Relaxed structures: LaInO3

In LaInO3, one In atom in 8 was replaced by Si, Ga or Ge. All runs used one cell of 40 atoms, in which the atoms and the lattice relaxed.

LaInO3 (Pnma), relaxed in r2SCAN:
{"group": "Pnma", "cell": {"a": 5.95, "b": 8.25, "c": 5.735}, "sites": [["In", "4a", 0, 0, 0], ["La", "4c", 0.0534, 0.25, 0.4845], ["O", "4c", 0.0448, 0.75, 0.1129], ["O", "8d", 0.1983, 0.5597, 0.696]]}

LaInO3 (Pnma), relaxed in r2SCAN+rVV10:
{"group": "Pnma", "cell": {"a": 5.934, "b": 8.217, "c": 5.719}, "sites": [["In", "4a", 0, 0, 0], ["La", "4c", 0.0536, 0.25, 0.4847], ["O", "4c", 0.0439, 0.75, 0.1123], ["O", "8d", 0.1981, 0.5592, 0.6956]]}

Si substituting for In in LaInO3 (Pnma), 1 in 8, relaxed in r2SCAN:
{"group": "P-1", "cell": {"a": 8.208, "b": 8.218, "c": 10.0, "alpha": 113.26, "beta": 113.58, "gamma": 91.8}, "sites": [["In", "1c", 0, 0.5, 0], ["In", "1d", 0.5, 0, 0], ["In", "1e", 0.5, 0.5, 0], ["In", "2i", 0.2503, 0.7487, 0.4977], ["In", "2i", 0.2553, 0.2579, 0.5052], ["La", "2i", 0.1442, 0.603, 0.7571], ["La", "2i", 0.1478, 0.0988, 0.7479], ["La", "2i", 0.3299, 0.3786, 0.2395], ["La", "2i", 0.352, 0.9129, 0.25], ["O", "2i", 0.0216, 0.7568, 0.954], ["O", "2i", 0.0264, 0.2163, 0.5498], ["O", "2i", 0.0773, 0.0519, 0.2143], ["O", "2i", 0.1643, 0.4664, 0.4325], ["O", "2i", 0.2037, 0.6539, 0.2461], ["O", "2i", 0.2121, 0.4215, 0.9314], ["O", "2i", 0.2383, 0.0626, 0.0415], ["O", "2i", 0.3028, 0.8423, 0.7508], ["O", "2i", 0.3293, 0.0267, 0.5449], ["O", "2i", 0.4115, 0.468, 0.752], ["O", "2i", 0.4653, 0.2638, 0.4298], ["O", "2i", 0.4885, 0.7847, 0.067], ["Si", "1a", 0, 0, 0]]}

Si substituting for In in LaInO3 (Pnma), 1 in 8, relaxed in PBEsol:
{"group": "P-1", "cell": {"a": 8.178, "b": 8.193, "c": 9.951, "alpha": 113.15, "beta": 113.48, "gamma": 92.08}, "sites": [["In", "1c", 0, 0.5, 0], ["In", "1d", 0.5, 0, 0], ["In", "1e", 0.5, 0.5, 0], ["In", "2i", 0.2505, 0.7486, 0.4977], ["In", "2i", 0.2561, 0.2582, 0.5058], ["La", "2i", 0.145, 0.5998, 0.7572], ["La", "2i", 0.1498, 0.0971, 0.7474], ["La", "2i", 0.3267, 0.3785, 0.2388], ["La", "2i", 0.3512, 0.9148, 0.2501], ["O", "2i", 0.0224, 0.7557, 0.9517], ["O", "2i", 0.027, 0.2155, 0.5512], ["O", "2i", 0.0771, 0.0488, 0.2145], ["O", "2i", 0.1629, 0.4649, 0.4299], ["O", "2i", 0.2076, 0.6542, 0.246], ["O", "2i", 0.2106, 0.4188, 0.9284], ["O", "2i", 0.2393, 0.0651, 0.0425], ["O", "2i", 0.2989, 0.8414, 0.7508], ["O", "2i", 0.3318, 0.0277, 0.5468], ["O", "2i", 0.4125, 0.4722, 0.7522], ["O", "2i", 0.4639, 0.2619, 0.4263], ["O", "2i", 0.4893, 0.786, 0.0699], ["Si", "1a", 0, 0, 0]]}

Si substituting for In in LaInO3 (Pnma), 1 in 8, relaxed in r2SCAN+rVV10:
{"group": "P-1", "cell": {"a": 8.184, "b": 8.195, "c": 9.961, "alpha": 113.34, "beta": 113.58, "gamma": 91.74}, "sites": [["In", "1c", 0, 0.5, 0], ["In", "1d", 0.5, 0, 0], ["In", "1e", 0.5, 0.5, 0], ["In", "2i", 0.2503, 0.7487, 0.4975], ["In", "2i", 0.2546, 0.2575, 0.5043], ["La", "2i", 0.1441, 0.6033, 0.7568], ["La", "2i", 0.1475, 0.0988, 0.7478], ["La", "2i", 0.3308, 0.3789, 0.2396], ["La", "2i", 0.3524, 0.9127, 0.25], ["O", "2i", 0.0218, 0.7572, 0.9555], ["O", "2i", 0.0259, 0.2163, 0.5492], ["O", "2i", 0.078, 0.0544, 0.2156], ["O", "2i", 0.1643, 0.4669, 0.4332], ["O", "2i", 0.2038, 0.6541, 0.2462], ["O", "2i", 0.2123, 0.4216, 0.9315], ["O", "2i", 0.2385, 0.0618, 0.0406], ["O", "2i", 0.3038, 0.8421, 0.7506], ["O", "2i", 0.3291, 0.0267, 0.5447], ["O", "2i", 0.4112, 0.4675, 0.7516], ["O", "2i", 0.466, 0.2648, 0.4306], ["O", "2i", 0.4888, 0.7844, 0.0669], ["Si", "1a", 0, 0, 0]]}

Si substituting for In in LaInO3 (Pnma), 1 in 8, relaxed in HSE06:
{"group": "P-1", "cell": {"a": 8.191, "b": 8.196, "c": 9.988, "alpha": 113.04, "beta": 113.5, "gamma": 92.02}, "sites": [["In", "1c", 0, 0.5, 0], ["In", "1d", 0.5, 0, 0], ["In", "1e", 0.5, 0.5, 0], ["In", "2i", 0.2503, 0.7488, 0.498], ["In", "2i", 0.2574, 0.2596, 0.5075], ["La", "2i", 0.1445, 0.6017, 0.7575], ["La", "2i", 0.1485, 0.0982, 0.7482], ["La", "2i", 0.3271, 0.3781, 0.239], ["La", "2i", 0.351, 0.9141, 0.2498], ["O", "2i", 0.0218, 0.7556, 0.9519], ["O", "2i", 0.0275, 0.217, 0.5511], ["O", "2i", 0.0766, 0.048, 0.2127], ["O", "2i", 0.1642, 0.4653, 0.4307], ["O", "2i", 0.2047, 0.654, 0.2461], ["O", "2i", 0.2116, 0.4203, 0.9309], ["O", "2i", 0.2382, 0.0644, 0.0424], ["O", "2i", 0.2999, 0.8425, 0.7508], ["O", "2i", 0.3301, 0.0272, 0.5458], ["O", "2i", 0.412, 0.4706, 0.7522], ["O", "2i", 0.4643, 0.2622, 0.4279], ["O", "2i", 0.4874, 0.7851, 0.0674], ["Si", "1a", 0, 0, 0]]}

Ga substituting for In in LaInO3 (Pnma), 1 in 8, relaxed in r2SCAN:
{"group": "P-1", "cell": {"a": 8.209, "b": 8.219, "c": 9.986, "alpha": 113.51, "beta": 113.27, "gamma": 91.91}, "sites": [["Ga", "1a", 0, 0, 0], ["In", "1c", 0, 0.5, 0], ["In", "1d", 0.5, 0, 0], ["In", "1e", 0.5, 0.5, 0], ["In", "2i", 0.248, 0.7488, 0.4989], ["In", "2i", 0.2499, 0.2486, 0.5013], ["La", "2i", 0.0907, 0.1409, 0.7568], ["La", "2i", 0.1039, 0.6639, 0.7526], ["La", "2i", 0.3897, 0.8436, 0.2459], ["La", "2i", 0.4025, 0.3517, 0.2498], ["O", "2i", 0.033, 0.8331, 0.5642], ["O", "2i", 0.0466, 0.5912, 0.2484], ["O", "2i", 0.074, 0.7871, 0.051], ["O", "2i", 0.1509, 0.1824, 0.2375], ["O", "2i", 0.2144, 0.0234, 0.9518], ["O", "2i", 0.2224, 0.5241, 0.554], ["O", "2i", 0.2717, 0.969, 0.4381], ["O", "2i", 0.2794, 0.4824, 0.0626], ["O", "2i", 0.3404, 0.2916, 0.7509], ["O", "2i", 0.42, 0.7197, 0.9394], ["O", "2i", 0.448, 0.909, 0.7503], ["O", "2i", 0.4719, 0.667, 0.445]]}

Ga substituting for In in LaInO3 (Pnma), 1 in 8, relaxed in PBEsol:
{"group": "P-1", "cell": {"a": 8.182, "b": 8.193, "c": 9.938, "alpha": 113.43, "beta": 113.16, "gamma": 92.22}, "sites": [["Ga", "1a", 0, 0, 0], ["In", "1c", 0, 0.5, 0], ["In", "1d", 0.5, 0, 0], ["In", "1e", 0.5, 0.5, 0], ["In", "2i", 0.2479, 0.7489, 0.4989], ["In", "2i", 0.2498, 0.2489, 0.5015], ["La", "2i", 0.0881, 0.1416, 0.7572], ["La", "2i", 0.1034, 0.6663, 0.753], ["La", "2i", 0.3907, 0.8404, 0.246], ["La", "2i", 0.4054, 0.3507, 0.25], ["O", "2i", 0.0349, 0.835, 0.5675], ["O", "2i", 0.0424, 0.5907, 0.2483], ["O", "2i", 0.077, 0.7882, 0.0532], ["O", "2i", 0.1514, 0.1861, 0.2376], ["O", "2i", 0.2139, 0.0242, 0.9503], ["O", "2i", 0.223, 0.5256, 0.557], ["O", "2i", 0.2709, 0.968, 0.4355], ["O", "2i", 0.2805, 0.4822, 0.0652], ["O", "2i", 0.3395, 0.2877, 0.7509], ["O", "2i", 0.4177, 0.7183, 0.9371], ["O", "2i", 0.4521, 0.9098, 0.7502], ["O", "2i", 0.4704, 0.6647, 0.4425]]}

Ga substituting for In in LaInO3 (Pnma), 1 in 8, relaxed in r2SCAN+rVV10:
{"group": "P-1", "cell": {"a": 8.185, "b": 8.195, "c": 9.952, "alpha": 113.52, "beta": 113.31, "gamma": 91.88}, "sites": [["Ga", "1a", 0, 0, 0], ["In", "1c", 0, 0.5, 0], ["In", "1d", 0.5, 0, 0], ["In", "1e", 0.5, 0.5, 0], ["In", "2i", 0.248, 0.7488, 0.4988], ["In", "2i", 0.25, 0.2486, 0.5013], ["La", "2i", 0.0908, 0.1409, 0.7566], ["La", "2i", 0.104, 0.6637, 0.7526], ["La", "2i", 0.3897, 0.8438, 0.2459], ["La", "2i", 0.4023, 0.3516, 0.2498], ["O", "2i", 0.0327, 0.8332, 0.5634], ["O", "2i", 0.047, 0.5911, 0.2484], ["O", "2i", 0.0736, 0.7868, 0.0502], ["O", "2i", 0.151, 0.1812, 0.2376], ["O", "2i", 0.2149, 0.0235, 0.9523], ["O", "2i", 0.2221, 0.5239, 0.5536], ["O", "2i", 0.2724, 0.9693, 0.4387], ["O", "2i", 0.2793, 0.4822, 0.0625], ["O", "2i", 0.3403, 0.2922, 0.7509], ["O", "2i", 0.4202, 0.7196, 0.9395], ["O", "2i", 0.4471, 0.9091, 0.7503], ["O", "2i", 0.4719, 0.667, 0.4452]]}

Ga substituting for In in LaInO3 (Pnma), 1 in 8, relaxed in HSE06:
{"group": "P-1", "cell": {"a": 8.192, "b": 8.202, "c": 9.965, "alpha": 113.47, "beta": 113.18, "gamma": 92.06}, "sites": [["Ga", "1a", 0, 0, 0], ["In", "1c", 0, 0.5, 0], ["In", "1d", 0.5, 0, 0], ["In", "1e", 0.5, 0.5, 0], ["In", "2i", 0.248, 0.7489, 0.499], ["In", "2i", 0.2498, 0.2489, 0.5015], ["La", "2i", 0.0893, 0.1411, 0.7569], ["La", "2i", 0.1038, 0.6649, 0.7529], ["La", "2i", 0.3902, 0.8421, 0.2461], ["La", "2i", 0.4039, 0.3514, 0.2498], ["O", "2i", 0.0337, 0.8335, 0.5659], ["O", "2i", 0.0449, 0.5913, 0.2483], ["O", "2i", 0.0754, 0.7874, 0.0526], ["O", "2i", 0.1509, 0.1852, 0.2376], ["O", "2i", 0.2138, 0.0233, 0.9506], ["O", "2i", 0.2234, 0.5252, 0.5556], ["O", "2i", 0.2707, 0.9684, 0.4368], ["O", "2i", 0.28, 0.4825, 0.0636], ["O", "2i", 0.3402, 0.2902, 0.7509], ["O", "2i", 0.4193, 0.7195, 0.9387], ["O", "2i", 0.4503, 0.9091, 0.7504], ["O", "2i", 0.4714, 0.6665, 0.4437]]}

Ge substituting for In in LaInO3 (Pnma), 1 in 8, relaxed in r2SCAN:
{"group": "P-1", "cell": {"a": 8.24, "b": 8.241, "c": 10.016, "alpha": 113.27, "beta": 113.48, "gamma": 92.0}, "sites": [["Ge", "1a", 0, 0, 0], ["In", "1c", 0, 0.5, 0], ["In", "1d", 0.5, 0, 0], ["In", "1e", 0.5, 0.5, 0], ["In", "2i", 0.2476, 0.2495, 0.501], ["In", "2i", 0.2506, 0.7517, 0.5012], ["La", "2i", 0.1417, 0.0905, 0.7557], ["La", "2i", 0.157, 0.6088, 0.7533], ["La", "2i", 0.3385, 0.8958, 0.2498], ["La", "2i", 0.3533, 0.4056, 0.2513], ["O", "2i", 0.0223, 0.2082, 0.9534], ["O", "2i", 0.0323, 0.7297, 0.5646], ["O", "2i", 0.0908, 0.5498, 0.2499], ["O", "2i", 0.1661, 0.9659, 0.4333], ["O", "2i", 0.1777, 0.1467, 0.2303], ["O", "2i", 0.207, 0.928, 0.9499], ["O", "2i", 0.282, 0.5806, 0.0639], ["O", "2i", 0.2884, 0.34, 0.7502], ["O", "2i", 0.3334, 0.5275, 0.5551], ["O", "2i", 0.4083, 0.9564, 0.7518], ["O", "2i", 0.4766, 0.7783, 0.4473], ["O", "2i", 0.4844, 0.2804, 0.0649]]}

Ge substituting for In in LaInO3 (Pnma), 1 in 8, relaxed in PBEsol:
{"group": "P-1", "cell": {"a": 8.213, "b": 8.213, "c": 9.97, "alpha": 113.18, "beta": 113.39, "gamma": 92.3}, "sites": [["Ge", "1a", 0, 0, 0], ["In", "1c", 0, 0.5, 0], ["In", "1d", 0.5, 0, 0], ["In", "1e", 0.5, 0.5, 0], ["In", "2i", 0.2478, 0.2494, 0.5013], ["In", "2i", 0.2504, 0.7518, 0.5012], ["La", "2i", 0.1423, 0.0879, 0.7562], ["La", "2i", 0.1603, 0.6082, 0.7534], ["La", "2i", 0.3362, 0.8965, 0.2498], ["La", "2i", 0.3524, 0.4085, 0.2516], ["O", "2i", 0.0232, 0.208, 0.9518], ["O", "2i", 0.0336, 0.7312, 0.5676], ["O", "2i", 0.0898, 0.5457, 0.25], ["O", "2i", 0.1645, 0.9639, 0.4299], ["O", "2i", 0.1814, 0.1475, 0.2306], ["O", "2i", 0.2061, 0.9253, 0.9477], ["O", "2i", 0.2835, 0.5826, 0.0667], ["O", "2i", 0.2843, 0.3392, 0.7502], ["O", "2i", 0.3354, 0.5288, 0.5573], ["O", "2i", 0.4088, 0.9604, 0.7518], ["O", "2i", 0.4754, 0.7779, 0.4448], ["O", "2i", 0.4847, 0.2816, 0.0676]]}

Ge substituting for In in LaInO3 (Pnma), 1 in 8, relaxed in r2SCAN+rVV10:
{"group": "P-1", "cell": {"a": 8.217, "b": 8.217, "c": 9.98, "alpha": 113.49, "beta": 113.33, "gamma": 91.97}, "sites": [["Ge", "1a", 0, 0, 0], ["In", "1c", 0, 0.5, 0], ["In", "1d", 0.5, 0, 0], ["In", "1e", 0.5, 0.5, 0], ["In", "2i", 0.2483, 0.7494, 0.4987], ["In", "2i", 0.2496, 0.2476, 0.5009], ["La", "2i", 0.0908, 0.1418, 0.7556], ["La", "2i", 0.1042, 0.6614, 0.7501], ["La", "2i", 0.3912, 0.8432, 0.2466], ["La", "2i", 0.4054, 0.3532, 0.2514], ["O", "2i", 0.0338, 0.8339, 0.5658], ["O", "2i", 0.044, 0.5916, 0.2482], ["O", "2i", 0.0714, 0.7924, 0.0492], ["O", "2i", 0.147, 0.1766, 0.2308], ["O", "2i", 0.2089, 0.0224, 0.9538], ["O", "2i", 0.2215, 0.5231, 0.5523], ["O", "2i", 0.271, 0.9681, 0.436], ["O", "2i", 0.2802, 0.4839, 0.0645], ["O", "2i", 0.34, 0.289, 0.7502], ["O", "2i", 0.4194, 0.718, 0.9364], ["O", "2i", 0.4494, 0.9094, 0.75], ["O", "2i", 0.4725, 0.6666, 0.4454]]}

Ge substituting for In in LaInO3 (Pnma), 1 in 8, relaxed in HSE06:
{"group": "P-1", "cell": {"a": 8.219, "b": 8.222, "c": 10.003, "alpha": 113.4, "beta": 113.15, "gamma": 92.16}, "sites": [["Ge", "1a", 0, 0, 0], ["In", "1c", 0, 0.5, 0], ["In", "1d", 0.5, 0, 0], ["In", "1e", 0.5, 0.5, 0], ["In", "2i", 0.2485, 0.7496, 0.4988], ["In", "2i", 0.2496, 0.2478, 0.5014], ["La", "2i", 0.0892, 0.1419, 0.7561], ["La", "2i", 0.1036, 0.6623, 0.7502], ["La", "2i", 0.391, 0.8417, 0.2462], ["La", "2i", 0.4067, 0.353, 0.251], ["O", "2i", 0.0348, 0.8341, 0.5684], ["O", "2i", 0.0422, 0.5919, 0.2485], ["O", "2i", 0.0734, 0.793, 0.0512], ["O", "2i", 0.147, 0.1808, 0.2306], ["O", "2i", 0.2071, 0.0224, 0.9528], ["O", "2i", 0.2226, 0.5242, 0.5541], ["O", "2i", 0.268, 0.9666, 0.433], ["O", "2i", 0.2801, 0.4831, 0.0647], ["O", "2i", 0.3399, 0.2862, 0.7498], ["O", "2i", 0.4181, 0.7171, 0.9353], ["O", "2i", 0.4524, 0.9088, 0.7491], ["O", "2i", 0.4717, 0.6661, 0.4427]]}
